Relaxed structures from a DFT study of P on O's site in TiO2 (I41/amd)

They can include metastable forms and reference structures, such as a clean host or a free molecule. Learned potentials proposed many of the starting structures, and made any amorphous part.

A periodic cell (O47PTi24, net moment 1 μB), relaxed in DD-RSH-CAM:
72
Lattice="0 0 9.58 -7.5551 7.5551 0 -9.4438 -1.8888 4.79" pbc="T T T"
Ti -3.764 2.853 1.196
Ti -7.47 6.281 1.35
O -5.657 2.818 1.617
O -9.491 6.435 1.666
O -7.547 2.862 3.134
O -3.794 2.794 3.176
O -7.525 6.447 3.224
O -11.364 6.664 3.181
Ti -9.452 2.793 3.544
Ti -5.679 -0.939 3.579
Ti -5.668 2.825 3.583
Ti -9.486 6.583 3.572
O -5.691 0.941 4.02
O -9.367 1.01 4.031
O -1.847 0.97 3.966
O -13.212 4.729 4.006
O -5.609 4.694 4.024
O -9.478 4.774 3.997
O -13.253 2.85 5.539
O -9.493 2.987 5.513
O -5.712 -0.945 5.551
O -5.679 2.822 5.561
O -9.471 6.654 5.551
P -9.915 -0.94 5.842
Ti -1.868 0.986 5.942
Ti -5.623 0.934 5.98
Ti -13.193 4.728 5.971
Ti -5.647 4.685 5.98
Ti -9.45 4.829 5.971
Ti -9.374 1.275 6.145
O -7.547 0.997 6.429
O -3.787 0.954 6.383
O -15.1 4.66 6.423
O -11.349 4.774 6.407
O -7.553 4.755 6.39
O -11.374 1.155 6.459
O -1.891 0.947 7.88
O -13.21 4.734 7.947
O -9.446 4.712 7.931
O -5.649 4.679 7.933
O -5.629 0.896 7.95
O -9.427 1.104 8.019
Ti -7.549 4.744 8.331
Ti -3.745 0.945 8.377
Ti -11.365 0.963 8.381
Ti -7.506 0.955 8.388
Ti -15.078 4.711 8.413
Ti -11.334 4.728 8.383
O -7.571 -0.974 8.79
O -7.469 2.777 8.776
O -3.758 2.827 8.813
O -11.363 2.857 8.814
O -7.467 6.541 8.808
O -11.301 6.616 8.82
O -7.527 0.905 10.345
O -11.37 0.962 10.34
O -7.633 4.569 10.293
O -15.085 4.705 10.349
O -11.368 4.722 10.344
O -3.701 0.95 10.357
Ti -7.55 -0.982 10.752
Ti -7.541 2.741 10.767
Ti -11.343 2.848 10.769
Ti -11.33 6.602 10.78
O -9.443 -0.938 11.109
O -5.667 -0.95 11.194
O -13.224 2.83 11.196
O -9.456 2.78 11.185
O -7.569 -0.956 12.716
O -11.343 2.838 12.731
Ti -9.433 -0.962 13.113
Ti -13.224 2.832 13.164

A periodic cell (O47PTi24, charge -1), relaxed in DD-RSH-CAM:
72
Lattice="0 0 9.58 -7.5551 7.5551 0 -9.4438 -1.8888 4.79" pbc="T T T"
Ti -3.748 2.861 1.211
Ti -7.452 6.384 1.255
O -5.658 2.822 1.626
O -9.519 6.3 1.681
O -7.555 2.873 3.144
O -3.798 2.776 3.187
O -7.523 6.499 3.194
O -11.362 6.684 3.191
Ti -5.692 -0.935 3.576
Ti -9.447 2.825 3.56
Ti -5.668 2.83 3.583
Ti -9.47 6.588 3.552
O -5.704 0.947 4.025
O -9.344 1.014 4.013
O -1.852 0.963 3.958
O -13.205 4.729 4.001
O -5.614 4.705 4.021
O -9.465 4.761 4.014
O -13.293 2.858 5.531
O -9.471 2.963 5.516
O -9.467 6.641 5.546
O -5.688 -0.947 5.558
O -5.671 2.826 5.561
P -10.105 -0.943 5.798
Ti -1.844 0.969 5.939
Ti -5.607 0.938 5.984
Ti -13.189 4.727 5.973
Ti -5.649 4.692 5.981
Ti -9.438 4.804 5.976
Ti -9.337 1.176 6.054
O -7.516 0.99 6.428
O -3.78 0.96 6.39
O -15.08 4.688 6.421
O -7.548 4.743 6.394
O -11.335 4.753 6.409
O -11.402 1.278 6.478
O -1.904 0.945 7.856
O -13.208 4.729 7.946
O -9.442 4.717 7.947
O -5.651 4.673 7.934
O -5.63 0.902 7.96
O -9.419 1.041 7.987
Ti -7.524 0.939 8.389
Ti -3.748 0.945 8.386
Ti -11.338 0.966 8.361
Ti -15.102 4.722 8.403
Ti -11.338 4.726 8.386
Ti -7.553 4.726 8.352
O -7.555 -0.966 8.792
O -7.491 2.783 8.784
O -3.741 2.83 8.819
O -11.338 2.855 8.815
O -7.451 6.54 8.799
O -11.293 6.616 8.825
O -7.538 0.909 10.349
O -11.356 0.957 10.329
O -7.594 4.588 10.299
O -11.416 4.705 10.336
O -3.694 0.947 10.375
O -15.094 4.702 10.35
Ti -7.575 -0.978 10.79
Ti -11.333 2.837 10.766
Ti -7.537 2.764 10.772
Ti -11.325 6.589 10.798
O -9.44 -0.943 11.107
O -5.666 -0.955 11.205
O -13.22 2.817 11.199
O -9.451 2.81 11.182
O -7.559 -0.957 12.725
O -11.337 2.837 12.736
Ti -9.473 -0.942 13.207
Ti -13.224 2.834 13.165
